Computed properties of In2Ga3BN6 (P-6)

In2Ga3BN6 was built from AlB2N3 (P63/mcm; itself made from BN by substitution) by replacing Al by In, then replacing 75% of the B by Ga in an ordered pattern.

How was it computed?
rev-vdW-DF2: plane-wave DFT (VASP), gave the structure
HSE06@PBE: hybrid DFT (GPAW), at the rev-vdW-DF2 geometry
r2SCAN+rVV10: meta-GGA DFT (VASP), at the rev-vdW-DF2 geometry
LDA: plane-wave DFT (GPAW), at the rev-vdW-DF2 geometry

Computing times, on virtual CPUs of a shared server
Method | k-points | One run
rev-vdW-DF2 (VASP) | 6×6×4 | not given
LDA (GPAW) | 6×6×4 | 4 min on 2 CPUs
r2SCAN+rVV10 (VASP) | 6×6×4 | not given
HSE06@PBE (GPAW) | 4×4×2 | 2.5 min on 4 CPUs
One run is the wall time to compute the 12-atom cell from scratch, at fixed geometry with those k-points, plus any analysis of its bands, orbitals and charges, which differs between methods.

A machine-learned potential finds that this structure, once disturbed, distorts and gains at least 238 meV per atom.

Where are the atoms?
The crystal is hexagonal (P-6). Its primitive cell in extended XYZ format, in Å:
12
Lattice="5.5622 0 0 -2.7811 4.817 0 0 0 7.0536" pbc="T T T"
Ga 2.781 1.606 5.29
Ga 2.781 1.606 1.763
Ga 0 3.211 1.763
B 0 3.211 5.29
N 3.774 3.093 1.763
N 1.511 3.079 5.29
N 3.573 0.002 1.763
N -0.641 4.586 5.29
N 0.997 1.722 1.763
N -0.87 1.969 5.29
In 0 0 5.29
In 0 0 1.763

In has 3 N at 1.99 to 2.15 Å; Ga has 3 N at 1.79 to 1.94 Å; B has 3 N at 1.52 Å.

What does the calculation predict?
Property | Method and value
Band gap (eV) | rev-vdW-DF2 gives 0.90, HSE06@PBE gives 1.99, r2SCAN+rVV10 gives 1.19, LDA gives 0.93
Formation energy (eV/atom) | rev-vdW-DF2 gives −0.032
Volume per atom (Å³) | rev-vdW-DF2 gives 15.75
Harmonic-mean electron mass (m_e) | LDA gives 0.233
Harmonic-mean hole mass (m_e) | LDA gives 2.18

In rev-vdW-DF2 the gap is direct; the valence edge is mainly N p.